Relaxed structures: Sr2CuAsO6

One point defect at a time was put into Sr2CuAsO6: Cu vacancy; O interstitial. The perfect cell has 40 atoms. Its lattice was held, and the atoms relaxed.

A neutral Cu vacancy in Sr2CuAsO6 (Fm-3m), 40-atom cell, relaxed in PBEsol (VASP):
{"group": "Pm-3m", "cell": {"a": 7.673}, "sites": [["As", "1b", 0.5, 0.5, 0.5], ["As", "3d", 0, 0, 0.5], ["Cu", "3c", 0, 0.5, 0.5], ["O", "6e", 0, 0, 0.2704], ["O", "6f", 0.2586, 0.5, 0.5], ["O", "12h", 0, 0.2476, 0.5], ["Sr", "8g", 0.2452, 0.2452, 0.2452]]}

A neutral O interstitial in Sr2CuAsO6 (Fm-3m), 40-atom cell, relaxed in PBEsol (VASP):
{"group": "Cmmm", "cell": {"a": 10.851, "b": 10.851, "c": 7.673}, "sites": [["As", "4g", 0.2451, 0.5, 0], ["As", "4j", 0, 0.2547, 0.5], ["Cu", "4h", 0.2463, 0.5, 0.5], ["Cu", "4i", 0, 0.2517, 0], ["O", "2d", 0, 0, 0.5], ["O", "8n", 0, 0.2484, 0.2612], ["O", "8o", 0.2484, 0.5, 0.2406], ["O", "8p", 0.1264, 0.3794, 0], ["O", "8p", 0.1329, 0.1239, 0], ["O", "8q", 0.1184, 0.1235, 0.5], ["O", "8q", 0.1256, 0.3643, 0.5], ["Sr", "4k", 0, 0, 0.2059], ["Sr", "4l", 0, 0.5, 0.2455], ["Sr", "8m", 0.25, 0.25, 0.2425]]}
